Relaxed structures: ScBi2FeO6

In ScBi2FeO6, one Bi atom in 6 (site 1 of 2) was replaced by Zn, Sn or Pb. All runs used one cell of 30 atoms, in which the atoms and the lattice relaxed.

Zn substituting for Bi (site 1 of 2) in ScBi2FeO6 (R3), 1 in 6, spin-polarized, relaxed in PBE (VASP):
30
Lattice="2.8103 4.8677 0 2.8103 -4.8677 0 0 0 -14.2281" pbc="T T T"
Bi 0 0 -14.193
Sc 2.81 1.623 -13.472
O 4.087 0.356 -12.513
O 1.075 1.15 -12.513
O 3.269 3.362 -12.513
Bi 2.81 -1.623 -11.818
Fe 0 0 -11.004
O 2.351 -3.161 -10.142
O 4.373 -1.251 -10.142
O 1.707 -0.455 -10.142
Bi 2.81 1.623 -9.402
Sc 2.81 -1.623 -8.594
O 3.582 0.142 -7.759
O 1.142 1.695 -7.759
O 3.707 3.031 -7.759
Zn 0 0 -7.178
Fe 2.81 1.623 -6.314
O 1.651 0.4 -5.442
O 4.449 1.229 -5.442
O 2.332 3.238 -5.442
Bi 2.81 -1.623 -4.798
Sc 0 0 -4.106
O 3.275 -3.128 -3.072
O 1.275 -1.272 -3.072
O 3.882 -0.468 -3.072
Bi 2.81 1.623 -2.45
Fe 2.81 -1.623 -1.649
O 2.383 0.047 -0.735
O 4.388 2.04 -0.735
O 1.66 2.78 -0.735

Pb substituting for Bi (site 1 of 2) in ScBi2FeO6 (R3), 1 in 6, spin-polarized, relaxed in PBE (VASP):
30
Lattice="2.8415 4.9217 0 2.8415 -4.9217 0 0 0 -14.1446" pbc="T T T"
Bi 0 0 -14.142
Sc 2.842 1.641 -13.41
O 4.121 0.336 -12.446
O 1.072 1.185 -12.446
O 3.332 3.401 -12.446
Bi 2.842 -1.641 -11.774
Fe 0 0 -10.988
O 2.415 -3.217 -10.069
O 4.42 -1.221 -10.069
O 1.689 -0.483 -10.069
Bi 2.842 1.641 -9.389
Sc 2.842 -1.641 -8.594
O 3.132 0.156 -7.637
O 1.411 2.131 -7.637
O 3.982 2.634 -7.637
Pb 0 0 -7.236
Fe 2.842 1.641 -6.353
O 1.668 0.536 -5.388
O 4.385 1.177 -5.388
O 2.471 3.209 -5.388
Bi 2.842 -1.641 -4.737
Sc 0 0 -4.048
O 3.302 -3.164 -3.067
O 1.292 -1.278 -3.067
O 3.931 -0.48 -3.067
Bi 2.842 1.641 -2.456
Fe 2.842 -1.641 -1.592
O 2.378 0.07 -0.723
O 4.433 2.025 -0.723
O 1.713 2.827 -0.723
